Relaxed structures: AuAgCd2

In AuAgCd2, every Cd atom was replaced by Mg, Zn or Hg. Each began in the structure of AuAgCd2, and the atoms and the lattice relaxed within its symmetry.

AuAgMg2 (Pmm2), held on the lattice of AuAgCd2, relaxed in PBEsol:
{"group": "Pmm2", "cell": {"a": 3.135, "b": 4.751, "c": 4.875}, "sites": [["Ag", "1d", 0.5, 0.5, 0.2317], ["Au", "1c", 0.5, 0, 0.7678], ["Mg", "1a", 0, 0, 0.2636], ["Mg", "1b", 0, 0.5, 0.737]]}
